Relaxed structures: CuNi7

In CuNi7, every Cu atom was replaced by Ru, Pd or Au. Each began in the structure of CuNi7, and the atoms and the lattice relaxed within its symmetry.

Ni7Au (Fm-3m), held on the lattice of CuNi7, spin-polarized, relaxed in PBEsol:
{"group": "Fm-3m", "cell": {"a": 6.947}, "sites": [["Au", "4a", 0, 0, 0], ["Ni", "4b", 0, 0, 0.5], ["Ni", "24d", 0, 0.25, 0.25]]}

Ni7Au (Fm-3m), held on the lattice of CuNi7, spin-polarized, relaxed in r2SCAN:
{"group": "Fm-3m", "cell": {"a": 6.975}, "sites": [["Au", "4a", 0, 0, 0], ["Ni", "4b", 0, 0, 0.5], ["Ni", "24d", 0, 0.25, 0.25]]}
